Relaxed structures: CdTe

In CdTe, one Te atom in 16 was replaced by Si, S or Sn. All runs used one cell of 32 atoms, in which the atoms and the lattice relaxed.

Si substituting for Te in CdTe (F-43m), 1 in 16, spin-polarized, relaxed in r2SCAN (VASP):
{"group": "I-43m", "cell": {"a": 13.038}, "sites": [["Cd", "8c", 0.1134, 0.1134, 0.8866], ["Cd", "24g", 0.1255, 0.1255, 0.3735], ["Si", "2a", 0, 0, 0], ["Te", "6b", 0, 0, 0.5], ["Te", "24g", 0.0021, 0.248, 0.752]]}

Si substituting for Te in CdTe (F-43m), 1 in 16, spin-polarized, relaxed in PBEsol (GPAW):
{"group": "I-43m", "cell": {"a": 12.86}, "sites": [["Cd", "8c", 0.1137, 0.1137, 0.8863], ["Cd", "24g", 0.1256, 0.1256, 0.3736], ["Si", "2a", 0, 0, 0], ["Te", "6b", 0, 0, 0.5], ["Te", "24g", 0.0022, 0.2479, 0.7521]]}

S substituting for Te in CdTe (F-43m), 1 in 16, relaxed in r2SCAN (VASP):
{"group": "I-43m", "cell": {"a": 13.028}, "sites": [["Cd", "8c", 0.115, 0.115, 0.885], ["Cd", "24g", 0.1247, 0.3734, 0.6266], ["S", "2a", 0, 0, 0], ["Te", "6b", 0, 0, 0.5], ["Te", "24g", 0.0006, 0.2468, 0.7532]]}

S substituting for Te in CdTe (F-43m), 1 in 16, relaxed in PBEsol (GPAW):
{"group": "I-43m", "cell": {"a": 12.855}, "sites": [["Cd", "8c", 0.1151, 0.1151, 0.8849], ["Cd", "24g", 0.1247, 0.3734, 0.6266], ["S", "2a", 0, 0, 0], ["Te", "6b", 0, 0, 0.5], ["Te", "24g", 0.0006, 0.2469, 0.7531]]}

Sn substituting for Te in CdTe (F-43m), 1 in 16, spin-polarized, relaxed in r2SCAN (VASP):
{"group": "I-43m", "cell": {"a": 13.124}, "sites": [["Cd", "8c", 0.1242, 0.1242, 0.8758], ["Cd", "24g", 0.1248, 0.1248, 0.3747], ["Sn", "2a", 0, 0, 0], ["Te", "6b", 0, 0, 0.5], ["Te", "24g", 0, 0.2503, 0.2503]]}

Sn substituting for Te in CdTe (F-43m), 1 in 16, spin-polarized, relaxed in PBEsol (GPAW) (doubtful):
{"group": "I-43m", "cell": {"a": 12.933}, "sites": [["Cd", "8c", 0.1224, 0.1224, 0.8776], ["Cd", "24g", 0.1249, 0.1249, 0.3743], ["Sn", "2a", 0, 0, 0], ["Te", "6b", 0, 0, 0.5], ["Te", "24g", 0.0005, 0.25, 0.75]]}
